Cubic LuSeCl from first principles

This crystal was built from LaSeCl (F-43m) by replacing La by Lu.

Method
HSE06: hybrid DFT (VASP), gave the structure
r2SCAN: meta-GGA DFT (VASP), relaxed for itself
PBEsol+SOC: plane-wave DFT (GPAW), at the HSE06 geometry
SevenNet-0+D3(BJ): machine-learned potential, relaxed for itself

Computing times, on virtual CPUs of a shared Intel Xeon server
Method | k-points | One run
HSE06 (VASP) | 4×4×4 | not given
r2SCAN (VASP) | 8×8×8 | not given
PBEsol+SOC (GPAW) | 8×8×8 | 62 s on 2 CPUs
rSCAN (GPAW) | 8×8×8 | 2.5 min on 2 CPUs
TASK (VASP) | 8×8×8 | not given
DD-r2SCANH (VASP) | 4×4×4 | not given
SevenNet-0+D3(BJ) | n/a | under 1 s on 1 CPU
One run is the wall time to compute the 3-atom cell from scratch, at fixed geometry with those k-points, plus any analysis of its bands, orbitals and charges, which differs between methods. One run of DD-r2SCANH (VASP) leaves out the run for its permittivity. Semilocal runs correct the energies, forces and stresses of HSE06 (VASP) for a coarse k-mesh, and a single run's time leaves them out.

A machine-learned potential finds that this structure, once disturbed, distorts and gains at least 17 meV per atom. Optical values are for the mean permittivity over polarisations, from direct transitions, broadened by 0.1 eV or more, and lack excitons, local fields and phonons. They have a k-mesh of their own (22×22×22), which can leave them a few per cent off. For HSE06 they come from its own bands, often on a coarser mesh. The onset of absorption is not the band gap. In tests on known crystals, it was typically 23% too low in PBEsol and 8% too low in r2SCAN, but 9% too high with the hybrid HSE06. In tests on transparent crystals, the index at 589 nm was typically 11% too high in PBEsol and 6% too high in r2SCAN, and 3 or 4% off with the hybrid HSE06. In tests on known crystals, the index and extinction at 193 nm were typically 0.1 off, and at times 0.6. A method whose gap is too narrow can find absorption in a crystal that is really transparent at that wavelength. The HSE06 k-mesh is coarse, which can put its gap about 0.05 eV off.

Properties
Band gap (eV): HSE06 gives 3.09, r2SCAN gives 2.49, PBEsol+SOC gives 1.90
Formation energy (eV/atom): HSE06 gives −2.009, r2SCAN gives −2.083, SevenNet-0+D3(BJ) gives −2.001
Volume per atom (Å³): HSE06 gives 24.71, r2SCAN gives 24.55, SevenNet-0+D3(BJ) gives 23.51
Onset of strong absorption (10 per μm), in eV: HSE06 gives 4.30, r2SCAN gives 3.65
Reflectance at 589 nm (%): HSE06 gives 16.3, r2SCAN gives 18.8
Refractive index at 589 nm: HSE06 gives 2.35, r2SCAN gives 2.53
Extinction coefficient at 193 nm: HSE06 gives 2.15, r2SCAN gives 1.46

In HSE06 the gap is direct; the valence edge is mainly Cl p and Se p; the conduction edge is mainly Lu d and Lu s.

Stability
At 0 K, PBEsol in the program VASP finds no imaginary vibration at the zone centre, though SevenNet-0+D3(BJ) finds almost no stiffness against one strain.

Structure
The crystal is cubic (F-43m). Its primitive cell in POSCAR format:
LuSeCl
1.0
0 3.3341 3.3341
3.3341 0 3.3341
3.3341 3.3341 0
Cl Se Lu
1 1 1
Direct
0.25 0.25 0.25
0.75 0.75 0.75
0 0 0

Lu has 4 Cl at 2.89 and 4 Se at 2.89 Å.